Relaxed structures: Ga3As2Sb

One point defect at a time was put into Ga3As2Sb: Ga vacancy (site 2 of 6); Sb-on-As antisite (site 2 of 4). The perfect cell has 36 atoms. Its lattice was held, and the atoms relaxed.

A neutral Ga vacancy (site 2 of 6) in Ga3As2Sb (P3m1), 36-atom cell, spin-polarized, relaxed in PBE (VASP):
{"group": "P31m", "cell": {"a": 7.242, "c": 20.478}, "sites": [["As", "1a", 0, 0, 0.2779], ["As", "1a", 0, 0, 0.7929], ["As", "2b", "1/3", "2/3", 0.2904], ["As", "2b", "1/3", "2/3", 0.793], ["As", "3c", 0, 0.3188, 0.1381], ["As", "3c", 0, 0.6685, 0.4481], ["Ga", "1a", 0, 0, 0.6715], ["Ga", "2b", "1/3", "2/3", 0.1671], ["Ga", "2b", "1/3", "2/3", 0.6716], ["Ga", "3c", 0, 0.3338, 0.4858], ["Ga", "3c", 0, 0.3346, 0.019], ["Ga", "3c", 0, 0.6664, 0.8327], ["Ga", "3c", 0, 0.6754, 0.3237], ["Sb", "3c", 0, 0.3337, 0.6193], ["Sb", "3c", 0, 0.6692, 0.9645]]}

A neutral Sb-on-As antisite (site 2 of 4) in Ga3As2Sb (P3m1), 36-atom cell, relaxed in PBE (VASP):
{"group": "P31m", "cell": {"a": 7.242, "c": 20.478}, "sites": [["As", "1a", 0, 0, 0.7919], ["As", "2b", "1/3", "2/3", 0.2916], ["As", "2b", "1/3", "2/3", 0.7915], ["As", "3c", 0, 0.3353, 0.1295], ["As", "3c", 0, 0.6642, 0.4538], ["Ga", "1a", 0, 0, 0.1636], ["Ga", "1a", 0, 0, 0.6715], ["Ga", "2b", "1/3", "2/3", 0.1692], ["Ga", "2b", "1/3", "2/3", 0.6707], ["Ga", "3c", 0, 0.3326, 0.4916], ["Ga", "3c", 0, 0.3357, 0.0089], ["Ga", "3c", 0, 0.6504, 0.3326], ["Ga", "3c", 0, 0.6667, 0.8295], ["Sb", "1a", 0, 0, 0.2921], ["Sb", "3c", 0, 0.3323, 0.6223], ["Sb", "3c", 0, 0.6682, 0.9601]]}
